Relaxed structures: Zn3Al

One point defect at a time was put into Zn3Al: Al vacancy; Zn-on-Al antisite; Zn vacancy (next to 4 Al and 8 Zn). The perfect cell has 32 atoms. Its lattice was held, and the atoms relaxed.

Zn3Al (P4/mmm), relaxed in r2SCAN (our DFT code):
{"group": "P4/mmm", "cell": {"a": 2.766, "c": 7.758}, "sites": [["Al", "1b", 0, 0, 0.5], ["Zn", "1a", 0, 0, 0], ["Zn", "2h", 0.5, 0.5, 0.2453]]}

Zn3Al (P4/mmm), relaxed in PBEsol (our DFT code):
{"group": "P4/mmm", "cell": {"a": 2.764, "c": 7.72}, "sites": [["Al", "1b", 0, 0, 0.5], ["Zn", "1a", 0, 0, 0], ["Zn", "2h", 0.5, 0.5, 0.2434]]}

Zn3Al (P4/mmm), relaxed in SOGGA (VASP):
{"group": "P4/mmm", "cell": {"a": 2.753, "c": 7.695}, "sites": [["Al", "1b", 0, 0, 0.5], ["Zn", "1a", 0, 0, 0], ["Zn", "2h", 0.5, 0.5, 0.2433]]}

A neutral Al vacancy in Zn3Al (P4/mmm), 32-atom cell, relaxed in r2SCAN (our DFT code):
{"group": "I4/mmm", "cell": {"a": 7.823, "c": 15.515}, "sites": [["Al", "2b", 0, 0, 0.5], ["Al", "4c", 0, 0.5, 0], ["Al", "8h", 0.2409, 0.2409, 0], ["Zn", "4d", 0, 0.5, 0.25], ["Zn", "4e", 0, 0, 0.2507], ["Zn", "8f", 0.25, 0.25, 0.25], ["Zn", "16n", 0, 0.2456, 0.1262], ["Zn", "16n", 0, 0.2516, 0.3731]]}

A neutral Al vacancy in Zn3Al (P4/mmm), 32-atom cell, relaxed in PBEsol (our DFT code):
{"group": "I4/mmm", "cell": {"a": 7.817, "c": 15.44}, "sites": [["Al", "2b", 0, 0, 0.5], ["Al", "4c", 0, 0.5, 0], ["Al", "8h", 0.2386, 0.2386, 0], ["Zn", "4d", 0, 0.5, 0.25], ["Zn", "4e", 0, 0, 0.2518], ["Zn", "8f", 0.25, 0.25, 0.25], ["Zn", "16n", 0, 0.2449, 0.1273], ["Zn", "16n", 0, 0.2516, 0.3729]]}

A neutral Al vacancy in Zn3Al (P4/mmm), 32-atom cell, relaxed in SOGGA (VASP):
{"group": "I4/mmm", "cell": {"a": 7.786, "c": 15.39}, "sites": [["Al", "2b", 0, 0, 0.5], ["Al", "4c", 0, 0.5, 0], ["Al", "8h", 0.2382, 0.2382, 0], ["Zn", "4d", 0, 0.5, 0.25], ["Zn", "4e", 0, 0, 0.252], ["Zn", "8f", 0.25, 0.25, 0.25], ["Zn", "16n", 0, 0.2452, 0.1277], ["Zn", "16n", 0, 0.2518, 0.3729]]}

A neutral Zn-on-Al antisite in Zn3Al (P4/mmm), 32-atom cell, relaxed in r2SCAN (our DFT code):
{"group": "I4/mmm", "cell": {"a": 7.823, "c": 15.515}, "sites": [["Al", "2b", 0, 0, 0.5], ["Al", "4c", 0, 0.5, 0], ["Al", "8h", 0.247, 0.247, 0], ["Zn", "2a", 0, 0, 0], ["Zn", "4d", 0, 0.5, 0.25], ["Zn", "4e", 0, 0, 0.2512], ["Zn", "8f", 0.25, 0.25, 0.25], ["Zn", "16n", 0, 0.2485, 0.1276], ["Zn", "16n", 0, 0.2519, 0.3737]]}

A neutral Zn-on-Al antisite in Zn3Al (P4/mmm), 32-atom cell, relaxed in PBEsol (our DFT code):
{"group": "I4/mmm", "cell": {"a": 7.817, "c": 15.44}, "sites": [["Al", "2b", 0, 0, 0.5], ["Al", "4c", 0, 0.5, 0], ["Al", "8h", 0.2466, 0.2466, 0], ["Zn", "2a", 0, 0, 0], ["Zn", "4d", 0, 0.5, 0.25], ["Zn", "4e", 0, 0, 0.2515], ["Zn", "8f", 0.25, 0.25, 0.25], ["Zn", "16n", 0, 0.2482, 0.1283], ["Zn", "16n", 0, 0.252, 0.3729]]}

A neutral Zn-on-Al antisite in Zn3Al (P4/mmm), 32-atom cell, relaxed in SOGGA (VASP):
{"group": "I4/mmm", "cell": {"a": 7.786, "c": 15.39}, "sites": [["Al", "2b", 0, 0, 0.5], ["Al", "4c", 0, 0.5, 0], ["Al", "8h", 0.2467, 0.2467, 0], ["Zn", "2a", 0, 0, 0], ["Zn", "4d", 0, 0.5, 0.25], ["Zn", "4e", 0, 0, 0.2516], ["Zn", "8f", 0.25, 0.25, 0.25], ["Zn", "16n", 0, 0.248, 0.1284], ["Zn", "16n", 0, 0.252, 0.3729]]}

A neutral Zn vacancy (next to 4 Al and 8 Zn) in Zn3Al (P4/mmm), 32-atom cell, relaxed in r2SCAN (our DFT code):
{"group": "I4mm", "cell": {"a": 7.823, "c": 15.515}, "sites": [["Al", "8d", 0, 0.2484, 0.2467], ["Al", "8d", 0, 0.2501, 0.7517], ["Zn", "2a", 0, 0, 0.3758], ["Zn", "2a", 0, 0, 0.6233], ["Zn", "2a", 0, 0, 0.8828], ["Zn", "4b", 0, 0.5, 0.1216], ["Zn", "4b", 0, 0.5, 0.3758], ["Zn", "8c", 0.2473, 0.2473, 0.1228], ["Zn", "8c", 0.25, 0.25, 0.8773], ["Zn", "8d", 0, 0.2475, 0.0027], ["Zn", "8d", 0, 0.2495, 0.4993]]}

A neutral Zn vacancy (next to 4 Al and 8 Zn) in Zn3Al (P4/mmm), 32-atom cell, relaxed in PBEsol (our DFT code):
{"group": "I4mm", "cell": {"a": 7.817, "c": 15.44}, "sites": [["Al", "8d", 0, 0.248, 0.2465], ["Al", "8d", 0, 0.2504, 0.7515], ["Zn", "2a", 0, 0, 0.3769], ["Zn", "2a", 0, 0, 0.6224], ["Zn", "2a", 0, 0, 0.8828], ["Zn", "4b", 0, 0.5, 0.1208], ["Zn", "4b", 0, 0.5, 0.3768], ["Zn", "8c", 0.2473, 0.2473, 0.122], ["Zn", "8c", 0.2499, 0.2499, 0.8781], ["Zn", "8d", 0, 0.2463, 0.003], ["Zn", "8d", 0, 0.2497, 0.4993]]}

A neutral Zn vacancy (next to 4 Al and 8 Zn) in Zn3Al (P4/mmm), 32-atom cell, relaxed in SOGGA (VASP):
{"group": "I4mm", "cell": {"a": 7.786, "c": 15.39}, "sites": [["Al", "8d", 0, 0.248, 0.2466], ["Al", "8d", 0, 0.2504, 0.7514], ["Zn", "2a", 0, 0, 0.377], ["Zn", "2a", 0, 0, 0.6223], ["Zn", "2a", 0, 0, 0.8823], ["Zn", "4b", 0, 0.5, 0.1207], ["Zn", "4b", 0, 0.5, 0.3769], ["Zn", "8c", 0.2476, 0.2476, 0.1219], ["Zn", "8c", 0.2499, 0.2499, 0.8782], ["Zn", "8d", 0, 0.2463, 0.0029], ["Zn", "8d", 0, 0.2499, 0.4994]]}
